Monoclinic Cs2NaLiZn2O4 from first principles

This crystal was modelled from RbLiZnO2 (C2/m) by replacing 50% of the Li by Na in an ordered pattern, then replacing Rb by Cs.

Method
Our DFT code relaxed the cell in r2SCAN, with our DFT code's soft PAW datasets, plane waves to 500 eV, Gaussian smearing of 0.02 eV. That geometry also served for the hybrid HSE06 (VASP) and the hybrid PBE0-1/3+SOC (our DFT code). A copy was also relaxed with PBEsol (our DFT code).

Computing times, on virtual CPUs of a shared AMD EPYC server
Method | k-points | One run
r2SCAN (our DFT code) | 8×8×4 | 2.4 min on 1 CPU
PBEsol (our DFT code) | 8×8×4 | 87 s on 1 CPU
r2SCAN+rVV10 (our DFT code) | 8×8×4 | 79 s on 1 CPU
PBE0-1/3+SOC (our DFT code) | 4×4×2 | 8.6 min on 2 CPUs
HSE06 (VASP) | 4×4×2 | not given
One run is the wall time to compute the 10-atom cell from scratch, at fixed geometry with those k-points, plus any analysis of its bands, orbitals and charges, which differs between methods.

PBE0-1/3 is a global hybrid on PBE, with a third of exact exchange in place of PBE0's quarter. PBE0-1/3 typically makes a semiconductor's gap 1.1 eV too wide.

Structure
The crystal is monoclinic (Cm). Its primitive cell in extended XYZ format, in Å:
10
Lattice="6.0812 -1.7604 0.0204 6.0812 1.7604 0.0204 -4.4085 0 7.6144" pbc="T T T"
Na 1.659 0 4.254
Li 5.564 0 3.511
O -0.627 0 4.183
O 8.607 0 3.356
O 4.813 0 1.68
O 3.237 0 5.999
Zn -2.451 0 5.068
Zn 10.306 0 2.459
Cs 1.46 0 1.058
Cs 6.2 0 6.709

Properties
Property | Method and value
Band gap (eV) | r2SCAN gives 2.55, HSE06 gives 3.51, PBEsol gives 1.97, PBE0-1/3+SOC gives 5.00
Formation energy (eV/atom) | r2SCAN gives −1.533, PBEsol gives −1.413
Volume per atom (Å³) | r2SCAN gives 16.33, PBEsol gives 16.08
Mean static permittivity | r2SCAN gives 11.8, PBEsol gives 13.2
Bulk modulus (GPa) | PBEsol gives 45
Harmonic-mean electron mass (m_e) | r2SCAN gives 0.335, PBEsol gives 0.304
Long-wavelength refractive index | r2SCAN gives 1.89, PBEsol gives 1.99
Shear modulus (GPa) | PBEsol gives 22

In r2SCAN the gap is direct; the valence edge is mainly O p.

Stability
At 0 K, r2SCAN finds no imaginary vibration at the zone centre.